Magnetic moments of Sc4Mn4Si7 (Fmmm)

The starting structure is Materials Project mp-1209006.

VASP relaxed the atoms and the lattice in PBE, with PBE PAW potentials (Si, Sc_sv, Mn_pv), a 520 eV cutoff, Gaussian smearing of 0.1 eV and 5×5×5 k-points along the computed cell's own vectors. The spins are collinear and spin–orbit coupling is left out, so no moment has an orbital part. An atom's moment is the part within a sphere round it, so the atoms' moments needn't add up to the cell's. In a test, such moments on V to Ni lay typically 0.2 to 0.4 μB from measured ordered moments. In a test, a search of spin orders like the one below ended with antiparallel spins for three in four known antiferromagnets, and with parallel ones for seven in eight ferromagnets.

Computing times, on virtual CPUs of a shared Intel Xeon server
Method | k-points | Work | Runs | Total CPU time
PBE (VASP) | 5×5×5 | 1 cell of 30 atoms, relaxed | 6 | 12 h
A total includes any relaxation, mostly from another method's geometry, and further runs for band edges, spin states, other properties or references, whose cells and meshes can differ.

The relaxed crystal lies within 0.1 Å of the higher symmetry I4/mmm. In a test of crystals so near a higher symmetry, about one in twenty had stopped over 1 meV per atom short of its minimum. The PBE formation energy is against the pure elements, each relaxed by the same method, and has no fitted corrections. In a test on known compounds, such values lay typically 0.05 eV per atom from measured enthalpies, and over 0.18 in one case of ten. It doesn't show whether the crystal is stable against other compounds.

The crystal is orthorhombic (Fmmm). Its 30-atom cell in POSCAR format:
Sc4Mn4Si7
1.0
0 0 -5.1179
6.5486 -6.5486 -2.5589
-6.5664 -6.5664 2.5589
Si Sc Mn
14 8 8
Direct
0.5904 0.4104 0.5913
0.4096 0.5896 0.4087
0.0008 0.5896 0.5913
0.9992 0.4104 0.4087
0.7506 0 0
0.2494 0 0
0.7982 0.7015 0.2978
0.2018 0.2985 0.7022
0.4997 0.2985 0.2978
0.5003 0.7015 0.7022
0.7907 0 0.5814
0.2093 0 0.4186
0.2095 0.581 0
0.7905 0.419 0
0.8029 0.1972 0.8031
0.1971 0.8028 0.1969
0.0001 0.8028 0.8031
0.9999 0.1972 0.1969
0.6386 0 0.2772
0.3614 0 0.7228
0.3612 0.2777 0
0.6388 0.7223 0
0.6018 0.5 0.2036
0.3982 0.5 0.7964
0.8982 0.5 0.7964
0.3978 0.2045 0.5
0.1018 0.5 0.2036
0.6022 0.7955 0.5
0.1022 0.7955 0.5
0.8978 0.2045 0.5

Spin moments in μB, in the same order of atoms:
PBE: −0.05 0.00 0.00 −0.05 0.00 0.00 0.00 −0.04 −0.04 0.00 0.00 0.00 −0.04 −0.04 −0.07 0.01 0.01 −0.07 0.00 0.00 −0.06 −0.08 1.14 1.14 1.14 1.37 1.14 −1.48 −1.48 1.37

Property | Method and value
Net spin moment of the 30-atom cell | PBE gives 3.56 μB
Formation energy | PBE gives −0.652 eV/atom
Volume | PBE gives 14.67 Å³ per atom

In PBE the state given has antiparallel spins that don't cancel, and no gap or one of under 0.1 eV. Its spins started with sizes of 4 μB on Mn. The crystal was first relaxed from a start with parallel spins, and two other patterns of signs were then tried at that geometry. The lower lay 3 meV per atom of Mn below the first state, so it was relaxed in its turn and is the one given. The first had parallel spins, with a net moment of 7.87 μB for this cell. So small a difference leaves the true order open. The relaxation kept the symmetry of the atoms and their starting spins. Any distortions of under 0.02 Å were then averaged out. The crystal started in the space group I4/mmm and ended in Fmmm. That change may belong to this one state at 0 K, and need not be seen in a sample.